Relaxed structures: In2NAs

In In2NAs, every As atom was replaced by P or Sb. Each began in the structure of In2NAs, and the atoms and the lattice relaxed within its symmetry.

In2NAs (P-4m2), relaxed in PW91 (GPAW):
{"group": "P-4m2", "cell": {"a": 3.945, "c": 5.634}, "sites": [["As", "1a", 0, 0, 0], ["In", "2g", 0, 0.5, 0.3003], ["N", "1c", 0.5, 0.5, 0.5]]}

In2NAs (P-4m2), relaxed in SCAN (VASP):
{"group": "P-4m2", "cell": {"a": 3.913, "c": 5.536}, "sites": [["As", "1a", 0, 0, 0], ["In", "2g", 0, 0.5, 0.2998], ["N", "1c", 0.5, 0.5, 0.5]]}

In2NAs (P-4m2), relaxed in PBE+D3(BJ) (CP2K):
{"group": "P-4m2", "cell": {"a": 3.932, "c": 5.601}, "sites": [["As", "1a", 0, 0, 0], ["In", "2g", 0, 0.5, 0.3001], ["N", "1c", 0.5, 0.5, 0.5]]}

In2NP (P-4m2), relaxed in SCAN (VASP):
{"group": "P-4m2", "cell": {"a": 3.862, "c": 5.404}, "sites": [["In", "2g", 0, 0.5, 0.2908], ["N", "1c", 0.5, 0.5, 0.5], ["P", "1a", 0, 0, 0]]}

In2NP (P-4m2), relaxed in PBE+D3(BJ) (CP2K):
{"group": "P-4m2", "cell": {"a": 3.872, "c": 5.457}, "sites": [["In", "2g", 0, 0.5, 0.2905], ["N", "1c", 0.5, 0.5, 0.5], ["P", "1a", 0, 0, 0]]}

In2NSb (P-4m2), relaxed in PW91 (GPAW):
{"group": "P-4m2", "cell": {"a": 3.946, "c": 6.316}, "sites": [["In", "2g", 0, 0.5, 0.3252], ["N", "1c", 0.5, 0.5, 0.5], ["Sb", "1a", 0, 0, 0]]}

In2NSb (P-4m2), relaxed in SCAN (VASP):
{"group": "P-4m2", "cell": {"a": 3.923, "c": 6.169}, "sites": [["In", "2g", 0, 0.5, 0.3242], ["N", "1c", 0.5, 0.5, 0.5], ["Sb", "1a", 0, 0, 0]]}

In2NSb (P-4m2), relaxed in PBE+D3(BJ) (CP2K):
{"group": "P-4m2", "cell": {"a": 3.919, "c": 6.318}, "sites": [["In", "2g", 0, 0.5, 0.3248], ["N", "1c", 0.5, 0.5, 0.5], ["Sb", "1a", 0, 0, 0]]}

In2NP (P-4m2), held on the lattice of In2NAs, relaxed in PBEsol (VASP):
{"group": "P-4m2", "cell": {"a": 3.9, "c": 5.559}, "sites": [["In", "2g", 0, 0.5, 0.2903], ["N", "1c", 0.5, 0.5, 0.5], ["P", "1a", 0, 0, 0]]}

In2NP (P-4m2), held on the lattice of In2NAs, relaxed in SCAN (VASP):
{"group": "P-4m2", "cell": {"a": 3.913, "c": 5.539}, "sites": [["In", "2g", 0, 0.5, 0.2893], ["N", "1c", 0.5, 0.5, 0.5], ["P", "1a", 0, 0, 0]]}

In2NP (P-4m2), held on the lattice of In2NAs, relaxed in PBE+D3(BJ) (CP2K):
{"group": "P-4m2", "cell": {"a": 3.932, "c": 5.601}, "sites": [["In", "2g", 0, 0.5, 0.2893], ["N", "1c", 0.5, 0.5, 0.5], ["P", "1a", 0, 0, 0]]}
